Monoclinic Hf3Nb3C2N4 from first principles

The starting structure is that of HfN (Fm-3m), with 1/2 of the Hf replaced by Nb and 1/3 of the N replaced by C in one ordered arrangement.

How was it computed?
We optimised the atoms and lattice with plane-wave r2SCAN in VASP, keeping the symmetry. For comparison we relaxed it with the machine-learned potential PET-OMat-S.

Computing times, on virtual CPUs of a shared Intel Xeon server
Method | k-points | One run
r2SCAN (VASP) | 11×7×11 | 4.1 min on 16 CPUs
PET-OMat-S | n/a | under 1 s on 1 CPU
One run is the wall time to compute the 12-atom cell from scratch, at fixed geometry with those k-points, plus any analysis of its bands, orbitals and charges, which differs between methods.

A machine-learned potential finds that this structure, once disturbed, distorts and gains at least 8 meV per atom. The formation energy's elemental references include diamond-cubic C. The density of states is a broadened average over interpolated bands, and can be 20% or more from the value at the Fermi level itself. The k-mesh alone can make changes of about 3% in the density of states, so its trend here is hardly resolved.

Where are the atoms?
The crystal is monoclinic (C2/m). Its primitive cell in fractional coordinates:
a, b, c = 3.176, 5.51, 8.407 Å; α, β, γ = 109.1°, 100.89°, 90°
C 0.916 0.7499 0.832
C 0.084 0.2501 0.168
N 0.583 0.7447 0.1659
N 0.25 0.7461 0.4999
N 0.417 0.2553 0.8341
N 0.75 0.2539 0.5001
Nb 0.835 0.9973 0.6701
Nb 0.5 0 0
Nb 0.165 0.0027 0.3299
Hf 0.3336 0.5027 0.6672
Hf 0 0.5 0
Hf 0.6664 0.4973 0.3328

What does the calculation predict?
Property | r2SCAN | PET-OMat-S
Formation energy (eV/atom) | −1.419 | −1.224
Volume per atom (Å³) | 11.35 | 11.55
Bulk modulus (GPa) | n/a | 260
Density of states within 0.4 eV of E_F (states/eV per atom) | 0.33 | n/a

It has no band gap in r2SCAN, and the states at the Fermi level are mainly Nb d.

What is known of its stability?
At 0 K, PET-OMat-S finds it unstable, with imaginary vibration in a supercell of 24 atoms (down to 158i cm⁻¹).